Relaxed structures: CsMg4P2As

In CsMg4P2As, every Mg atom was replaced by Cd or Hg. Each began in the structure of CsMg4P2As, and the atoms and the lattice relaxed within its symmetry.

CsMg4P2As (P4/mmm), relaxed in SG4 (VASP):
{"group": "P4/mmm", "cell": {"a": 4.387, "c": 10.474}, "sites": [["As", "1b", 0, 0, 0.5], ["Cs", "1a", 0, 0, 0], ["Mg", "4i", 0, 0.5, 0.3396], ["P", "2h", 0.5, 0.5, 0.2189]]}

CsMg4P2As (P4/mmm), relaxed in r2SCANh (our DFT code):
{"group": "P4/mmm", "cell": {"a": 4.406, "c": 10.659}, "sites": [["As", "1b", 0, 0, 0.5], ["Cs", "1a", 0, 0, 0], ["Mg", "4i", 0, 0.5, 0.3422], ["P", "2h", 0.5, 0.5, 0.2266]]}

CsMg4P2As (P4/mmm), relaxed in HSE06 (VASP):
{"group": "P4/mmm", "cell": {"a": 4.406, "c": 10.681}, "sites": [["As", "1b", 0, 0, 0.5], ["Cs", "1a", 0, 0, 0], ["Mg", "4i", 0, 0.5, 0.3423], ["P", "2h", 0.5, 0.5, 0.2264]]}

CsMg4P2As (P4/mmm), relaxed in optB88-vdW (SIESTA):
{"group": "P4/mmm", "cell": {"a": 4.432, "c": 10.581}, "sites": [["As", "1b", 0, 0, 0.5], ["Cs", "1a", 0, 0, 0], ["Mg", "4i", 0, 0.5, 0.3391], ["P", "2h", 0.5, 0.5, 0.2174]]}

CsCd4P2As (P4/mmm), relaxed in PBEsol (our DFT code):
{"group": "P4/mmm", "cell": {"a": 4.413, "c": 10.612}, "sites": [["As", "1b", 0, 0, 0.5], ["Cd", "4i", 0, 0.5, 0.3326], ["Cs", "1a", 0, 0, 0], ["P", "2h", 0.5, 0.5, 0.2008]]}

CsCd4P2As (P4/mmm), relaxed in PBEsol+D3(BJ) (VASP):
{"group": "P4/mmm", "cell": {"a": 4.353, "c": 10.28}, "sites": [["As", "1b", 0, 0, 0.5], ["Cd", "4i", 0, 0.5, 0.3287], ["Cs", "1a", 0, 0, 0], ["P", "2h", 0.5, 0.5, 0.1907]]}

CsCd4P2As (P4/mmm), relaxed in SG4 (VASP):
{"group": "P4/mmm", "cell": {"a": 4.417, "c": 10.576}, "sites": [["As", "1b", 0, 0, 0.5], ["Cd", "4i", 0, 0.5, 0.3323], ["Cs", "1a", 0, 0, 0], ["P", "2h", 0.5, 0.5, 0.1999]]}

CsCd4P2As (P4/mmm), relaxed in r2SCANh (our DFT code):
{"group": "P4/mmm", "cell": {"a": 4.464, "c": 10.829}, "sites": [["As", "1b", 0, 0, 0.5], ["Cd", "4i", 0, 0.5, 0.3352], ["Cs", "1a", 0, 0, 0], ["P", "2h", 0.5, 0.5, 0.208]]}

CsCd4P2As (P4/mmm), relaxed in HSE06 (VASP):
{"group": "P4/mmm", "cell": {"a": 4.484, "c": 10.864}, "sites": [["As", "1b", 0, 0, 0.5], ["Cd", "4i", 0, 0.5, 0.3354], ["Cs", "1a", 0, 0, 0], ["P", "2h", 0.5, 0.5, 0.2087]]}

CsCd4P2As (P4/mmm), relaxed in optB88-vdW (SIESTA):
{"group": "P4/mmm", "cell": {"a": 4.493, "c": 10.689}, "sites": [["As", "1b", 0, 0, 0.5], ["Cd", "4i", 0, 0.5, 0.3304], ["Cs", "1a", 0, 0, 0], ["P", "2h", 0.5, 0.5, 0.1948]]}

CsHg4P2As (P4/mmm), unstable to distortion according to a learned potential, relaxed in PBEsol (our DFT code):
{"group": "P4/mmm", "cell": {"a": 4.608, "c": 9.811}, "sites": [["As", "1b", 0, 0, 0.5], ["Cs", "1a", 0, 0, 0], ["Hg", "4i", 0, 0.5, 0.3281], ["P", "2h", 0.5, 0.5, 0.1981]]}

CsHg4P2As (P4/mmm), unstable to distortion according to a learned potential, relaxed in PBEsol+D3(BJ) (VASP):
{"group": "P4/mmm", "cell": {"a": 4.566, "c": 9.316}, "sites": [["As", "1b", 0, 0, 0.5], ["Cs", "1a", 0, 0, 0], ["Hg", "4i", 0, 0.5, 0.3224], ["P", "2h", 0.5, 0.5, 0.1799]]}

CsHg4P2As (P4/mmm), unstable to distortion according to a learned potential, relaxed in SG4 (VASP):
{"group": "P4/mmm", "cell": {"a": 4.602, "c": 9.828}, "sites": [["As", "1b", 0, 0, 0.5], ["Cs", "1a", 0, 0, 0], ["Hg", "4i", 0, 0.5, 0.3284], ["P", "2h", 0.5, 0.5, 0.1979]]}

CsHg4P2As (P4/mmm), unstable to distortion according to a learned potential, relaxed in optB88-vdW (SIESTA):
{"group": "P4/mmm", "cell": {"a": 4.701, "c": 9.723}, "sites": [["As", "1b", 0, 0, 0.5], ["Cs", "1a", 0, 0, 0], ["Hg", "4i", 0, 0.5, 0.3224], ["P", "2h", 0.5, 0.5, 0.1876]]}

CsCd4P2As (P4/mmm), held on the lattice of CsMg4P2As, relaxed in r2SCAN (our DFT code):
{"group": "P4/mmm", "cell": {"a": 4.412, "c": 10.668}, "sites": [["As", "1b", 0, 0, 0.5], ["Cd", "4i", 0, 0.5, 0.3323], ["Cs", "1a", 0, 0, 0], ["P", "2h", 0.5, 0.5, 0.2008]]}

CsCd4P2As (P4/mmm), held on the lattice of CsMg4P2As, relaxed in PBEsol (our DFT code):
{"group": "P4/mmm", "cell": {"a": 4.393, "c": 10.492}, "sites": [["As", "1b", 0, 0, 0.5], ["Cd", "4i", 0, 0.5, 0.3311], ["Cs", "1a", 0, 0, 0], ["P", "2h", 0.5, 0.5, 0.1972]]}

CsCd4P2As (P4/mmm), held on the lattice of CsMg4P2As, relaxed in PBEsol+D3(BJ) (VASP):
{"group": "P4/mmm", "cell": {"a": 4.332, "c": 10.193}, "sites": [["As", "1b", 0, 0, 0.5], ["Cd", "4i", 0, 0.5, 0.3275], ["Cs", "1a", 0, 0, 0], ["P", "2h", 0.5, 0.5, 0.1876]]}

CsCd4P2As (P4/mmm), held on the lattice of CsMg4P2As, relaxed in SG4 (VASP):
{"group": "P4/mmm", "cell": {"a": 4.386, "c": 10.475}, "sites": [["As", "1b", 0, 0, 0.5], ["Cd", "4i", 0, 0.5, 0.3307], ["Cs", "1a", 0, 0, 0], ["P", "2h", 0.5, 0.5, 0.196]]}

CsCd4P2As (P4/mmm), held on the lattice of CsMg4P2As, relaxed in r2SCANh (our DFT code):
{"group": "P4/mmm", "cell": {"a": 4.406, "c": 10.659}, "sites": [["As", "1b", 0, 0, 0.5], ["Cd", "4i", 0, 0.5, 0.3325], ["Cs", "1a", 0, 0, 0], ["P", "2h", 0.5, 0.5, 0.2016]]}

CsCd4P2As (P4/mmm), held on the lattice of CsMg4P2As, relaxed in HSE06 (VASP):
{"group": "P4/mmm", "cell": {"a": 4.406, "c": 10.681}, "sites": [["As", "1b", 0, 0, 0.5], ["Cd", "4i", 0, 0.5, 0.3321], ["Cs", "1a", 0, 0, 0], ["P", "2h", 0.5, 0.5, 0.2007]]}

CsCd4P2As (P4/mmm), held on the lattice of CsMg4P2As, relaxed in optB88-vdW (SIESTA):
{"group": "P4/mmm", "cell": {"a": 4.432, "c": 10.581}, "sites": [["As", "1b", 0, 0, 0.5], ["Cd", "4i", 0, 0.5, 0.3286], ["Cs", "1a", 0, 0, 0], ["P", "2h", 0.5, 0.5, 0.1898]]}
